Crystal record: MnFe2Pd2Ni7 (Pm)

The starting structure is that of Ni3Fe (Pm-3m), with 1/3 of the Fe replaced by Mn and 2/9 of the Ni replaced by Pd in one ordered arrangement.

We optimised the atoms and lattice with plane-wave PBE in VASP, keeping the symmetry. We then ran r2SCAN (VASP) on the result. For comparison we relaxed it with the machine-learned potential SevenNet-l3i5.

Computing times, on virtual CPUs of a shared server
Method | k-points | One run
PBE (VASP) | 6×8×4 | 3 min on 16 CPUs
r2SCAN (VASP) | 6×8×4 | 8 min on 16 CPUs
SevenNet-l3i5 | n/a | under 1 s on 1 CPU
One run is the wall time to compute the 12-atom cell from scratch, at fixed geometry with those k-points, plus any analysis of its bands, orbitals and charges, which differs between methods.

The density of states is a broadened average over interpolated bands, and can be 20% or more from the value at the Fermi level itself. The formation energy's elemental references include antiferromagnetic fcc Mn. The spins were started parallel, and another order may lie lower. The k-mesh alone can make changes of about 3% in the density of states, so its trend here is hardly resolved.

The crystal is monoclinic (Pm). Its primitive cell in extended XYZ format, in Å:
12
Lattice="5.1748 0 -0.0011 0 3.6176 0 -2.5892 0 7.7348" pbc="T T T"
Mn -0.049 0 5.21
Fe 2.533 0 7.667
Fe 2.692 0 2.585
Ni -0.076 0 2.553
Ni 3.879 1.809 1.283
Ni 2.619 0 5.205
Ni 3.863 1.809 3.852
Ni 0.048 0 7.713
Ni 1.314 1.809 6.506
Ni -1.312 1.809 6.422
Pd 1.292 1.809 1.238
Pd 1.296 1.809 3.903

Formation energy (eV/atom): PBE gives −0.088, SevenNet-l3i5 gives −0.060
Bulk modulus (GPa): SevenNet-l3i5 gives 172
Density of states within 0.4 eV of E_F (states/eV per atom): PBE gives 0.81, r2SCAN gives 0.56

At 0 K, SevenNet-l3i5 finds no imaginary vibration in a supercell of 48 atoms.